Relaxed structures: MgIr2In

One point defect at a time was put into MgIr2In: Ir-on-Mg antisite; In vacancy; Ir-on-In antisite. The perfect cell has 32 atoms. Its lattice was held, and the atoms relaxed.

MgIr2In (P4/mmm), relaxed in PBEsol:
{"group": "P4/mmm", "cell": {"a": 4.432, "c": 3.174}, "sites": [["In", "1c", 0.5, 0.5, 0], ["Ir", "2e", 0, 0.5, 0.5], ["Mg", "1a", 0, 0, 0]]}

MgIr2In (P4/mmm), relaxed in r2SCAN+SOC:
{"group": "P4/mmm", "cell": {"a": 4.448, "c": 3.187}, "sites": [["In", "1c", 0.5, 0.5, 0], ["Ir", "2e", 0, 0.5, 0.5], ["Mg", "1a", 0, 0, 0]]}

A neutral Ir-on-Mg antisite in MgIr2In (P4/mmm), 32-atom cell, relaxed in r2SCAN:
{"group": "I4/mmm", "cell": {"a": 8.896, "c": 12.734}, "sites": [["In", "8f", 0.25, 0.25, 0.25], ["In", "8h", 0.2476, 0.2476, 0.5], ["Ir", "2a", 0, 0, 0], ["Ir", "16n", 0, 0.2451, 0.1227], ["Ir", "16n", 0, 0.2513, 0.3736], ["Mg", "2b", 0, 0, 0.5], ["Mg", "4c", 0, 0.5, 0], ["Mg", "4d", 0, 0.5, 0.25], ["Mg", "4e", 0, 0, 0.251]]}

A neutral Ir-on-Mg antisite in MgIr2In (P4/mmm), 32-atom cell, relaxed in PBEsol:
{"group": "I4/mmm", "cell": {"a": 8.863, "c": 12.697}, "sites": [["In", "8f", 0.25, 0.25, 0.25], ["In", "8h", 0.2474, 0.2474, 0.5], ["Ir", "2a", 0, 0, 0], ["Ir", "16n", 0, 0.2447, 0.1226], ["Ir", "16n", 0, 0.2515, 0.3734], ["Mg", "2b", 0, 0, 0.5], ["Mg", "4c", 0, 0.5, 0], ["Mg", "4d", 0, 0.5, 0.25], ["Mg", "4e", 0, 0, 0.2512]]}

A neutral Ir-on-Mg antisite in MgIr2In (P4/mmm), 32-atom cell, relaxed in r2SCAN+SOC:
{"group": "I4/mmm", "cell": {"a": 8.895, "c": 12.747}, "sites": [["In", "8f", 0.25, 0.25, 0.25], ["In", "8h", 0.2475, 0.2475, 0.5], ["Ir", "2a", 0, 0, 0], ["Ir", "16n", 0, 0.2453, 0.1227], ["Ir", "16n", 0, 0.2512, 0.3735], ["Mg", "2b", 0, 0, 0.5], ["Mg", "4c", 0, 0.5, 0], ["Mg", "4d", 0, 0.5, 0.25], ["Mg", "4e", 0, 0, 0.2509]]}

A neutral In vacancy in MgIr2In (P4/mmm), 32-atom cell, relaxed in r2SCAN:
{"group": "I4/mmm", "cell": {"a": 8.896, "c": 12.734}, "sites": [["In", "2a", 0, 0, 0], ["In", "4c", 0, 0.5, 0], ["In", "4d", 0, 0.5, 0.25], ["In", "4e", 0, 0, 0.2556], ["Ir", "16n", 0, 0.2459, 0.3792], ["Ir", "16n", 0, 0.2479, 0.1248], ["Mg", "8f", 0.25, 0.25, 0.25], ["Mg", "8h", 0.2478, 0.2478, 0.5]]}

A neutral In vacancy in MgIr2In (P4/mmm), 32-atom cell, relaxed in PBEsol:
{"group": "I4/mmm", "cell": {"a": 8.863, "c": 12.697}, "sites": [["In", "2a", 0, 0, 0], ["In", "4c", 0, 0.5, 0], ["In", "4d", 0, 0.5, 0.25], ["In", "4e", 0, 0, 0.2552], ["Ir", "16n", 0, 0.2451, 0.3797], ["Ir", "16n", 0, 0.248, 0.1249], ["Mg", "8f", 0.25, 0.25, 0.25], ["Mg", "8h", 0.2483, 0.2483, 0.5]]}

A neutral In vacancy in MgIr2In (P4/mmm), 32-atom cell, relaxed in r2SCAN+SOC:
{"group": "I4/mmm", "cell": {"a": 8.895, "c": 12.747}, "sites": [["In", "2a", 0, 0, 0], ["In", "4c", 0, 0.5, 0], ["In", "4d", 0, 0.5, 0.25], ["In", "4e", 0, 0, 0.2552], ["Ir", "16n", 0, 0.2455, 0.3794], ["Ir", "16n", 0, 0.2481, 0.1249], ["Mg", "8f", 0.25, 0.25, 0.25], ["Mg", "8h", 0.2482, 0.2482, 0.5]]}

A neutral Ir-on-In antisite in MgIr2In (P4/mmm), 32-atom cell, relaxed in r2SCAN:
{"group": "I4/mmm", "cell": {"a": 8.896, "c": 12.734}, "sites": [["In", "2a", 0, 0, 0], ["In", "4c", 0, 0.5, 0], ["In", "4d", 0, 0.5, 0.25], ["In", "4e", 0, 0, 0.2505], ["Ir", "2b", 0, 0, 0.5], ["Ir", "16n", 0, 0.2453, 0.3787], ["Ir", "16n", 0, 0.2512, 0.1254], ["Mg", "8f", 0.25, 0.25, 0.25], ["Mg", "8h", 0.2499, 0.2499, 0.5]]}

A neutral Ir-on-In antisite in MgIr2In (P4/mmm), 32-atom cell, relaxed in PBEsol:
{"group": "I4/mmm", "cell": {"a": 8.863, "c": 12.697}, "sites": [["In", "2a", 0, 0, 0], ["In", "4c", 0, 0.5, 0], ["In", "4d", 0, 0.5, 0.25], ["In", "4e", 0, 0, 0.2505], ["Ir", "2b", 0, 0, 0.5], ["Ir", "16n", 0, 0.2451, 0.3789], ["Ir", "16n", 0, 0.2513, 0.1254], ["Mg", "8f", 0.25, 0.25, 0.25], ["Mg", "8h", 0.2498, 0.2498, 0]]}

A neutral Ir-on-In antisite in MgIr2In (P4/mmm), 32-atom cell, relaxed in r2SCAN+SOC:
{"group": "I4/mmm", "cell": {"a": 8.895, "c": 12.747}, "sites": [["In", "2a", 0, 0, 0], ["In", "4c", 0, 0.5, 0], ["In", "4d", 0, 0.5, 0.25], ["In", "4e", 0, 0, 0.2503], ["Ir", "2b", 0, 0, 0.5], ["Ir", "16n", 0, 0.2452, 0.3785], ["Ir", "16n", 0, 0.2512, 0.1253], ["Mg", "8f", 0.25, 0.25, 0.25], ["Mg", "8h", 0.2498, 0.2498, 0.5]]}
